Computed properties of Pt2Ni2CuRu3 (Fmmm)

This crystal was derived from PtNiCu2 (P4/mmm) by replacing 75% of the Cu by Ru in an ordered pattern.

How was it computed?
Structure relaxed by r2SCAN in a DFT program. Relaxed separately: the hybrid HSE06, PBEsol and the machine-learned potential PET-OMat-S.

Computing times, on virtual CPUs of a shared AMD EPYC server
Method | k-points | One run
r2SCAN | 9×9×9 | 1.8 min on 1 CPU
PBEsol | 9×9×9 | 67 s on 1 CPU
HSE06 | 7×7×7 | 46 s on 6 CPUs
PET-OMat-S | n/a | under 1 s on 1 CPU
One run is the wall time to compute the 8-atom cell from scratch, at fixed geometry with those k-points, plus any analysis of its bands, orbitals and charges, which differs between methods.

The properties listed below are for a state with no moment on Ni. HSE06 tends to make a metal's bands too wide and its moments too large, so a GGA is often nearer to measurement. The density of states is a broadened average over interpolated bands, and can be 20% or more from the value at the Fermi level itself.

Where are the atoms?
The crystal is orthorhombic (Fmmm). Its primitive cell in extended XYZ format, in Å:
8
Lattice="-3.6984 3.6518 0 -3.6984 -3.6518 0 3.6984 0 3.8708" pbc="T T T"
Ni 0 0 0
Ni -3.698 0 0
Ru 0 1.826 1.935
Ru 0 -1.826 1.935
Ru 1.849 0 1.935
Cu -1.849 0 1.935
Pt -1.849 -1.826 0
Pt -1.849 1.826 0

What does the calculation predict?
Property | r2SCAN | HSE06 | PBEsol | PET-OMat-S
Formation energy (eV/atom) | 0.140 | 0.207 | 0.131 | 0.121
Volume per atom (Å³) | 13.07 | 12.95 | 12.89 | 13.36
Bulk modulus (GPa) | n/a | n/a | 277 | 233
Density of states within 0.4 eV of E_F (states/eV per atom) | 1.35 | 0.82 | 1.42 | n/a
Shear modulus (GPa) | n/a | n/a | 120 | 105
Debye temperature from elasticity (K) | n/a | n/a | 415 | 390

It has no band gap in r2SCAN, and the states at the Fermi level are mainly Ru d and Ni d. It has none in HSE06 either.

What is known of its stability?
At 0 K, r2SCAN finds no imaginary vibration at the zone centre. In r2SCAN it is unstable against its elements.